Crystal record: B5P2AsSb2 (R3m)

The starting structure is that of BP (F-43m), with 2/5 of the P replaced by Sb and 1/5 of the P replaced by As in one ordered arrangement.

We optimised the atoms and lattice with plane-wave r2SCAN in VASP, keeping the symmetry. We then ran the hybrid HSE06 (VASP) on the result. For comparison we relaxed it with PBEsol (Quantum ESPRESSO) and the machine-learned potential MACE-MPA-0.

Computing times, on virtual CPUs of a shared Intel Xeon server
Method | k-points | One run
r2SCAN (VASP) | 8×8×8 | not given
PBEsol (Quantum ESPRESSO) | 8×8×8 | 2.5 min on 6 CPUs
MS0 (VASP) | 8×8×8 | not given
HSE06 (VASP) | 5×5×5 | not given
MACE-MPA-0 | n/a | under 1 s on 1 CPU
One run is the wall time to compute the 10-atom cell from scratch, at fixed geometry with those k-points, plus any analysis of its bands, orbitals and charges, which differs between methods. Semilocal runs correct the energies, forces and stresses of HSE06 (VASP) for a coarse k-mesh, and a single run's time leaves them out.

Spin-orbit coupling is left out of the properties listed below, though the crystal holds Sb. The formation energy's elemental references include orthorhombic P. The HSE06 k-mesh is coarse, which can put its gap about 0.1 eV off.

The crystal is trigonal (R3m). Its primitive cell in POSCAR format:
B5P2AsSb2
1.0
-3.4542 0 0
1.7271 -2.9914 0
1.7271 0.9971 14.143
B P As Sb
5 2 1 2
Direct
0.9934 0.9967 0.99
0.8091 0.4046 0.2136
0.5963 0.7982 0.3945
0.3919 0.196 0.5879
0.2072 0.6036 0.8107
0.9025 0.9512 0.8537
0.5043 0.7521 0.2564
0.2955 0.1478 0.4433
0.099 0.5495 0.6485
0.7009 0.3505 0.0514

Band gap (eV): r2SCAN gives 0.54, HSE06 gives 1.00, PBEsol gives 0.31
Formation energy (eV/atom): r2SCAN gives 0.054, PBEsol gives 0.096, MACE-MPA-0 gives 0.140
Volume per atom (Å³): r2SCAN gives 14.61, PBEsol gives 14.43, MACE-MPA-0 gives 14.82
Bulk modulus (GPa): MACE-MPA-0 gives 140
Harmonic-mean electron mass (m_e): r2SCAN gives 0.304
Harmonic-mean hole mass (m_e): r2SCAN gives 0.24

In r2SCAN the gap is indirect; the valence edge is mainly B p and Sb p.

At 0 K, PBEsol in the program VASP finds no imaginary vibration at the zone centre. In r2SCAN it is unstable against its elements.